Relaxed structures: Mg3ZnO4

In Mg3ZnO4, every Zn atom was replaced by Cd or Hg. Each began in the structure of Mg3ZnO4, and the atoms and the lattice relaxed within its symmetry.

Mg3ZnO4 (P4/nmm), relaxed in SOGGA (VASP):
{"group": "P4/nmm", "origin": 2, "cell": {"a": 2.987, "c": 16.87}, "sites": [["Mg", "2c", 0.25, 0.25, 0.438], ["Mg", "2c", 0.25, 0.25, 0.6877], ["Mg", "2c", 0.25, 0.25, 0.9365], ["O", "2c", 0.25, 0.25, 0.0615], ["O", "2c", 0.25, 0.25, 0.314], ["O", "2c", 0.25, 0.25, 0.5624], ["O", "2c", 0.25, 0.25, 0.8121], ["Zn", "2c", 0.25, 0.25, 0.1878]]}

Mg3CdO4 (P4/nmm), relaxed in PBEsol (VASP):
{"group": "P4/nmm", "origin": 2, "cell": {"a": 3.108, "c": 17.456}, "sites": [["Cd", "2c", 0.25, 0.25, 0.191], ["Mg", "2c", 0.25, 0.25, 0.4415], ["Mg", "2c", 0.25, 0.25, 0.6782], ["Mg", "2c", 0.25, 0.25, 0.9391], ["O", "2c", 0.25, 0.25, 0.0574], ["O", "2c", 0.25, 0.25, 0.3245], ["O", "2c", 0.25, 0.25, 0.5592], ["O", "2c", 0.25, 0.25, 0.8088]]}

Mg3CdO4 (P4/nmm), relaxed in SOGGA (VASP):
{"group": "P4/nmm", "origin": 2, "cell": {"a": 3.103, "c": 17.429}, "sites": [["Cd", "2c", 0.25, 0.25, 0.1909], ["Mg", "2c", 0.25, 0.25, 0.4415], ["Mg", "2c", 0.25, 0.25, 0.6785], ["Mg", "2c", 0.25, 0.25, 0.939], ["O", "2c", 0.25, 0.25, 0.0574], ["O", "2c", 0.25, 0.25, 0.3242], ["O", "2c", 0.25, 0.25, 0.5593], ["O", "2c", 0.25, 0.25, 0.8089]]}

Mg3CdO4 (P4/nmm), relaxed in HSE06 (VASP):
{"group": "P4/nmm", "origin": 2, "cell": {"a": 3.105, "c": 17.45}, "sites": [["Cd", "2c", 0.25, 0.25, 0.1912], ["Mg", "2c", 0.25, 0.25, 0.4417], ["Mg", "2c", 0.25, 0.25, 0.6773], ["Mg", "2c", 0.25, 0.25, 0.9397], ["O", "2c", 0.25, 0.25, 0.0574], ["O", "2c", 0.25, 0.25, 0.325], ["O", "2c", 0.25, 0.25, 0.5589], ["O", "2c", 0.25, 0.25, 0.8086]]}

Mg3HgO4 (P4/nmm), unstable to distortion according to a learned potential, relaxed in PBEsol (VASP):
{"group": "P4/nmm", "origin": 2, "cell": {"a": 3.135, "c": 17.99}, "sites": [["Hg", "2c", 0.25, 0.25, 0.1929], ["Mg", "2c", 0.25, 0.25, 0.4436], ["Mg", "2c", 0.25, 0.25, 0.6723], ["Mg", "2c", 0.25, 0.25, 0.9409], ["O", "2c", 0.25, 0.25, 0.0555], ["O", "2c", 0.25, 0.25, 0.3303], ["O", "2c", 0.25, 0.25, 0.5573], ["O", "2c", 0.25, 0.25, 0.8066]]}

Mg3HgO4 (P4/nmm), unstable to distortion according to a learned potential, relaxed in SOGGA (VASP):
{"group": "P4/nmm", "origin": 2, "cell": {"a": 3.131, "c": 17.939}, "sites": [["Hg", "2c", 0.25, 0.25, 0.1928], ["Mg", "2c", 0.25, 0.25, 0.4434], ["Mg", "2c", 0.25, 0.25, 0.6729], ["Mg", "2c", 0.25, 0.25, 0.9406], ["O", "2c", 0.25, 0.25, 0.0556], ["O", "2c", 0.25, 0.25, 0.3299], ["O", "2c", 0.25, 0.25, 0.5575], ["O", "2c", 0.25, 0.25, 0.8066]]}

Mg3HgO4 (P4/nmm), unstable to distortion according to a learned potential, relaxed in HSE06 (VASP):
{"group": "P4/nmm", "origin": 2, "cell": {"a": 3.134, "c": 17.941}, "sites": [["Hg", "2c", 0.25, 0.25, 0.193], ["Mg", "2c", 0.25, 0.25, 0.4436], ["Mg", "2c", 0.25, 0.25, 0.6717], ["Mg", "2c", 0.25, 0.25, 0.9414], ["O", "2c", 0.25, 0.25, 0.0556], ["O", "2c", 0.25, 0.25, 0.3306], ["O", "2c", 0.25, 0.25, 0.5571], ["O", "2c", 0.25, 0.25, 0.8066]]}

Mg3CdO4 (P4/nmm), held on the lattice of Mg3ZnO4, relaxed in r2SCAN (VASP):
{"group": "P4/nmm", "origin": 2, "cell": {"a": 2.984, "c": 16.861}, "sites": [["Cd", "2c", 0.25, 0.25, 0.1908], ["Mg", "2c", 0.25, 0.25, 0.4415], ["Mg", "2c", 0.25, 0.25, 0.6787], ["Mg", "2c", 0.25, 0.25, 0.9387], ["O", "2c", 0.25, 0.25, 0.057], ["O", "2c", 0.25, 0.25, 0.3245], ["O", "2c", 0.25, 0.25, 0.5594], ["O", "2c", 0.25, 0.25, 0.8087]]}

Mg3CdO4 (P4/nmm), held on the lattice of Mg3ZnO4, relaxed in PBEsol (VASP):
{"group": "P4/nmm", "origin": 2, "cell": {"a": 2.991, "c": 16.891}, "sites": [["Cd", "2c", 0.25, 0.25, 0.1906], ["Mg", "2c", 0.25, 0.25, 0.4414], ["Mg", "2c", 0.25, 0.25, 0.6794], ["Mg", "2c", 0.25, 0.25, 0.9384], ["O", "2c", 0.25, 0.25, 0.0571], ["O", "2c", 0.25, 0.25, 0.324], ["O", "2c", 0.25, 0.25, 0.5597], ["O", "2c", 0.25, 0.25, 0.8089]]}

Mg3CdO4 (P4/nmm), held on the lattice of Mg3ZnO4, relaxed in SOGGA (VASP):
{"group": "P4/nmm", "origin": 2, "cell": {"a": 2.987, "c": 16.871}, "sites": [["Cd", "2c", 0.25, 0.25, 0.1905], ["Mg", "2c", 0.25, 0.25, 0.4414], ["Mg", "2c", 0.25, 0.25, 0.6796], ["Mg", "2c", 0.25, 0.25, 0.9383], ["O", "2c", 0.25, 0.25, 0.0571], ["O", "2c", 0.25, 0.25, 0.3238], ["O", "2c", 0.25, 0.25, 0.5597], ["O", "2c", 0.25, 0.25, 0.809]]}

Mg3CdO4 (P4/nmm), held on the lattice of Mg3ZnO4, relaxed in HSE06 (VASP):
{"group": "P4/nmm", "origin": 2, "cell": {"a": 2.987, "c": 16.879}, "sites": [["Cd", "2c", 0.25, 0.25, 0.1908], ["Mg", "2c", 0.25, 0.25, 0.4415], ["Mg", "2c", 0.25, 0.25, 0.6787], ["Mg", "2c", 0.25, 0.25, 0.9388], ["O", "2c", 0.25, 0.25, 0.0572], ["O", "2c", 0.25, 0.25, 0.3243], ["O", "2c", 0.25, 0.25, 0.5595], ["O", "2c", 0.25, 0.25, 0.8088]]}
